Computed properties of Hf3V2Te10 (P-3m1)

This crystal was modelled from Hf3V2Se10 (P-3m1; itself made from HfSe2 by substitution) by replacing Se by Te.

Structure relaxed by PBE+D3(BJ) in the program GPAW. Also run on that structure: LDA (VASP).

Computing times, on virtual CPUs of a shared server
Method | k-points | One run
PBE+D3(BJ) (GPAW) | 9×9×1 | 2.7 min on 8 CPUs
LDA (VASP) | 9×9×1 | not given
One run is the wall time to compute the 15-atom cell from scratch, at fixed geometry with those k-points, plus any analysis of its bands, orbitals and charges, which differs between methods.

A machine-learned potential finds that this structure, once disturbed, distorts and gains at least 9 meV per atom. The density of states is a broadened average over interpolated bands, and can be 20% or more from the value at the Fermi level itself. Bulk Hf3V2Te10 was computed with parallel spins. At its relaxed geometry under PBE+D3(BJ), one antiparallel start ends within 15 meV per magnetic atom, so the true order is left open.

data_Hf3V2Te10
_symmetry_space_group_name_H-M 'P-3m1'
_symmetry_Int_Tables_number 164
_cell_length_a 3.778
_cell_length_b 3.778
_cell_length_c 32.012
_cell_angle_alpha 90
_cell_angle_beta 90
_cell_angle_gamma 120
loop_
_atom_site_label
_atom_site_fract_x
_atom_site_fract_y
_atom_site_fract_z
V1 0 0 0.1982
Te1 0.3333 0.6667 0.2485
Te2 0.6667 0.3333 0.3388
Te3 0.3333 0.6667 0.0576
Te4 0.6667 0.3333 0.1478
Te5 0.3333 0.6667 0.4539
Hf1 0 0 0.3964
Hf2 0 0 0

Property | PBE+D3(BJ) | LDA
Formation energy (eV/atom) | −0.593 | n/a
Spin moment per atom (μB) | 0.17 | 0.15
Volume per atom (Å³) | 26.37 | n/a
Density of states within 0.4 eV of E_F (states/eV per atom) | 0.52 | 0.58

It has no band gap in PBE+D3(BJ).